Crystal record: Ti3V3Si2C4 (P3m1)

This crystal was derived from Ti3Al3Si2C4 (P3m1; itself made from Ti3C2Si by substitution) by replacing Al by V.

Method
We optimised the atoms and lattice with plane-wave PBEsol in GPAW, keeping the symmetry. For comparison we relaxed it with the machine-learned potential SevenNet-l3i5.

Computing times, on virtual CPUs of a shared server
Method | k-points | One run
PBEsol (GPAW) | 12×12×2 | 2.1 min on 6 CPUs
revTPSS (VASP) | 12×12×2 | not given
SevenNet-l3i5 | n/a | 1 s on 1 CPU
One run is the wall time to compute the 12-atom cell from scratch, at fixed geometry with those k-points, plus any analysis of its bands, orbitals and charges, which differs between methods.

The density of states is a broadened average over interpolated bands, and can be 20% or more from the value at the Fermi level itself. The formation energy's elemental references include diamond-cubic C.

Properties
Formation energy (eV/atom): PBEsol gives −0.745, SevenNet-l3i5 gives −0.740
Volume per atom (Å³): PBEsol gives 11.01, SevenNet-l3i5 gives 11.29
Bulk modulus (GPa): SevenNet-l3i5 gives 208
Density of states within 0.4 eV of E_F (states/eV per atom): PBEsol gives 0.42

It has no band gap in PBEsol, and the states at the Fermi level are mainly V d and Ti d.

Stability
At 0 K, SevenNet-l3i5 finds no imaginary vibration in a supercell of 48 atoms.

Structure
The crystal is trigonal (P3m1). Its primitive cell in extended XYZ format, in Å:
12
Lattice="1.4906 -2.5818 0 -2.9813 0 0 0 0 -17.1625" pbc="T T T"
C -1.491 -0.861 -9.831
C 0 -1.721 -1.153
C -1.491 -0.861 -15.93
C 0 -1.721 -7.268
V -1.491 -0.861 -6.206
V 0 -1.721 -14.896
V 0 0 -17.132
Si 0 0 -4.321
Si 0 0 -12.991
Ti 0 -1.721 -10.971
Ti -1.491 -0.861 -2.31
Ti 0 0 -8.548